Relaxed structures: Sn3GeO8

In Sn3GeO8, every Ge atom was replaced by Ti, V or Zr. Each began in the structure of Sn3GeO8, and the atoms and the lattice relaxed within its symmetry.

TiSn3O8 (P2), relaxed in PBEsol (VASP):
{"group": "P2", "cell": {"a": 4.705, "b": 5.706, "c": 5.149, "beta": 90.33}, "sites": [["O", "2e", 0.2288, 0.8962, 0.8315], ["O", "2e", 0.2383, 0.1179, 0.3388], ["O", "2e", 0.2735, 0.6003, 0.331], ["O", "2e", 0.2764, 0.3905, 0.8128], ["Sn", "1a", 0, 0.1732, 0], ["Sn", "1b", 0, 0.8279, 0.5], ["Sn", "1c", 0.5, 0.6634, 0], ["Ti", "1d", 0.5, 0.3258, 0.5]]}

TiSn3O8 (P2), relaxed in PBE (CP2K):
{"group": "P2", "cell": {"a": 4.776, "b": 5.813, "c": 5.226, "beta": 90.4}, "sites": [["O", "2e", 0.2284, 0.8975, 0.83], ["O", "2e", 0.2403, 0.1186, 0.3382], ["O", "2e", 0.2741, 0.5986, 0.3298], ["O", "2e", 0.2771, 0.3915, 0.8104], ["Sn", "1a", 0, 0.177, 0], ["Sn", "1b", 0, 0.8226, 0.5], ["Sn", "1c", 0.5, 0.6658, 0], ["Ti", "1d", 0.5, 0.3223, 0.5]]}

ZrSn3O8 (P2), relaxed in PBEsol (VASP):
{"group": "P2", "cell": {"a": 4.846, "b": 5.717, "c": 5.23, "beta": 91.24}, "sites": [["O", "2e", 0.2196, 0.8944, 0.1756], ["O", "2e", 0.2378, 0.0993, 0.6791], ["O", "2e", 0.2716, 0.6014, 0.6711], ["O", "2e", 0.273, 0.3957, 0.1707], ["Sn", "1a", 0, 0.1749, 0], ["Sn", "1b", 0, 0.8298, 0.5], ["Sn", "1d", 0.5, 0.3269, 0.5], ["Zr", "1c", 0.5, 0.6869, 0]]}

ZrSn3O8 (P2), relaxed in PBE (CP2K):
{"group": "P2", "cell": {"a": 4.923, "b": 5.815, "c": 5.309, "beta": 91.14}, "sites": [["O", "2e", 0.2206, 0.8945, 0.1766], ["O", "2e", 0.2383, 0.0971, 0.6806], ["O", "2e", 0.2723, 0.6008, 0.675], ["O", "2e", 0.2733, 0.3981, 0.1715], ["Sn", "1a", 0, 0.1793, 0], ["Sn", "1b", 0, 0.8253, 0.5], ["Sn", "1d", 0.5, 0.3239, 0.5], ["Zr", "1c", 0.5, 0.6906, 0]]}

ZrSn3O8 (P2), held on the lattice of Sn3GeO8, relaxed in PBEsol (VASP):
{"group": "P2", "cell": {"a": 4.649, "b": 5.654, "c": 5.141, "beta": 91.3}, "sites": [["O", "2e", 0.2253, 0.0964, 0.3256], ["O", "2e", 0.2449, 0.9082, 0.8212], ["O", "2e", 0.2638, 0.4025, 0.8231], ["O", "2e", 0.2649, 0.601, 0.3213], ["Sn", "1a", 0, 0.1734, 0], ["Sn", "1b", 0, 0.8208, 0.5], ["Sn", "1c", 0.5, 0.6724, 0], ["Zr", "1d", 0.5, 0.317, 0.5]]}

ZrSn3O8 (P2), held on the lattice of Sn3GeO8, relaxed in PBE (CP2K):
{"group": "P2", "cell": {"a": 4.729, "b": 5.76, "c": 5.226, "beta": 91.35}, "sites": [["O", "2e", 0.2244, 0.0987, 0.3249], ["O", "2e", 0.2442, 0.9073, 0.8205], ["O", "2e", 0.2662, 0.4014, 0.8219], ["O", "2e", 0.2665, 0.6006, 0.3224], ["Sn", "1a", 0, 0.1763, 0], ["Sn", "1b", 0, 0.8183, 0.5], ["Sn", "1c", 0.5, 0.6742, 0], ["Zr", "1d", 0.5, 0.3151, 0.5]]}
